Computed properties of AlB5P6 (Cm)

This crystal was derived from GaB5P6 (Cm; itself made from BP by substitution) by replacing Ga by Al.

PBE: plane-wave DFT (VASP), gave the structure
PET-OMAD-S: machine-learned potential, relaxed for itself
r2SCAN: meta-GGA DFT (VASP), at the PBE geometry

Computing times, on virtual CPUs of a shared server
Method | k-points | One run
PBE (VASP) | 10×6×10 | 3 min on 4 CPUs
r2SCAN (VASP) | 10×6×10 | 5 min on 6 CPUs
PET-OMAD-S | n/a | under 1 s on 1 CPU
One run is the wall time to compute the 12-atom cell from scratch, at fixed geometry with those k-points, plus any analysis of its bands, orbitals and charges, which differs between methods.

The formation energy's elemental references include orthorhombic P.

Property | Method and value
Band gap (eV) | PBE gives 0.23, r2SCAN gives 0.45
Formation energy (eV/atom) | PBE gives −0.291, PET-OMAD-S gives −0.310
Volume per atom (Å³) | PBE gives 13.12, PET-OMAD-S gives 12.84
Bulk modulus (GPa) | PET-OMAD-S gives 142
Harmonic-mean electron mass (m_e) | r2SCAN gives 0.335
Harmonic-mean hole mass (m_e) | r2SCAN gives 0.38

The tight-binding model GFN1-xTB disagrees on the harmonic-mean electron mass, giving 0.169 m_e.

At 0 K, PET-OMAD-S finds no imaginary vibration in a supercell of 48 atoms.

The crystal is monoclinic (Cm). Its primitive cell in POSCAR format:
AlB5P6
1.0
-3.2872 0 0
0 -0.0128 -5.4999
1.6436 -8.7066 0.0004
B P Al
5 6 1
Direct
0.4401 0.0001 0.8802
0.2289 0.4997 0.4578
0.1146 0.9968 0.2291
0.8831 0.5027 0.7661
0.7777 0.0005 0.5553
0.5544 0.0837 0.1087
0.4305 0.6374 0.8611
0.2233 0.1304 0.4466
0.1278 0.6443 0.2556
0.8867 0.1315 0.7734
0.7789 0.6259 0.5577
0.5542 0.4969 0.1083

Al has 4 P at 2.24 to 2.29 Å; B has 4 P at 1.93 to 2.06 Å.